Relaxed structures: Mg6S5Se

In Mg6S5Se, a fraction x of the Se atoms was replaced by Te. Every composition used one cell of 24 atoms with 2 of these sites, and the atoms and the lattice relaxed.

Mg6S5Se (C222), relaxed in HSE06:
{"group": "C222", "cell": {"a": 5.714, "b": 17.115, "c": 5.712}, "sites": [["Mg", "4k", 0.25, 0.25, 0.7529], ["Mg", "8l", 0.2432, 0.4137, 0.2579], ["S", "2c", 0, 0.5, 0.5], ["S", "4g", 0, 0.3323, 0], ["S", "4h", 0, 0.1688, 0.5], ["Se", "2a", 0, 0, 0]]}

Mg12S10TeSe (C2), relaxed in PBEsol:
{"group": "C2", "cell": {"a": 11.509, "b": 11.495, "c": 9.035, "beta": 108.57}, "sites": [["Mg", "2b", 0, 0.3799, 0.5], ["Mg", "2b", 0, 0.876, 0.5], ["Mg", "4c", 0.0849, 0.6295, 0.8296], ["Mg", "4c", 0.0884, 0.1352, 0.8146], ["Mg", "4c", 0.1713, 0.3714, 0.1723], ["Mg", "4c", 0.1797, 0.8639, 0.1834], ["Mg", "4c", 0.2496, 0.6221, 0.5048], ["S", "4c", 0.0848, 0.7469, 0.3413], ["S", "4c", 0.086, 0.253, 0.3418], ["S", "4c", 0.1637, 0.5006, 0.6664], ["S", "4c", 0.1678, 0.9994, 0.6598], ["S", "4c", 0.2495, 0.25, 0.9996], ["Se", "2a", 0, 0.4996, 0], ["Te", "2a", 0, 0.0005, 0]]}

Mg12S10TeSe (C2), relaxed in r2SCAN:
{"group": "C2", "cell": {"a": 11.528, "b": 11.517, "c": 9.061, "beta": 108.55}, "sites": [["Mg", "2b", 0, 0.3796, 0.5], ["Mg", "2b", 0, 0.8759, 0.5], ["Mg", "4c", 0.0849, 0.6292, 0.8295], ["Mg", "4c", 0.0885, 0.135, 0.8151], ["Mg", "4c", 0.1712, 0.3715, 0.1722], ["Mg", "4c", 0.1797, 0.8642, 0.1831], ["Mg", "4c", 0.2496, 0.6223, 0.5047], ["S", "4c", 0.0848, 0.747, 0.341], ["S", "4c", 0.0858, 0.2529, 0.3414], ["S", "4c", 0.1637, 0.5005, 0.6659], ["S", "4c", 0.1677, 0.9995, 0.6597], ["S", "4c", 0.2496, 0.25, 0.9996], ["Se", "2a", 0, 0.4997, 0], ["Te", "2a", 0, 0.0004, 0]]}

Mg6S5Te (C222), relaxed in HSE06:
{"group": "C222", "cell": {"a": 5.815, "b": 17.26, "c": 5.804}, "sites": [["Mg", "4k", 0.25, 0.25, 0.758], ["Mg", "8l", 0.2325, 0.4087, 0.2706], ["S", "2c", 0, 0.5, 0.5], ["S", "4g", 0, 0.3306, 0], ["S", "4h", 0, 0.1724, 0.5], ["Te", "2a", 0, 0, 0]]}

Mg6S5Te (C222), relaxed in PBEsol:
{"group": "C222", "cell": {"a": 5.807, "b": 17.189, "c": 5.794}, "sites": [["Mg", "4k", 0.25, 0.25, 0.7586], ["Mg", "8l", 0.2326, 0.4086, 0.2712], ["S", "2c", 0, 0.5, 0.5], ["S", "4g", 0, 0.3307, 0], ["S", "4h", 0, 0.1727, 0.5], ["Te", "2a", 0, 0, 0]]}

Mg6S5Te (C222), relaxed in r2SCAN:
{"group": "C222", "cell": {"a": 5.816, "b": 17.257, "c": 5.805}, "sites": [["Mg", "4k", 0.25, 0.25, 0.7579], ["Mg", "8l", 0.2325, 0.4087, 0.2707], ["S", "2c", 0, 0.5, 0.5], ["S", "4g", 0, 0.3305, 0], ["S", "4h", 0, 0.1725, 0.5], ["Te", "2a", 0, 0, 0]]}
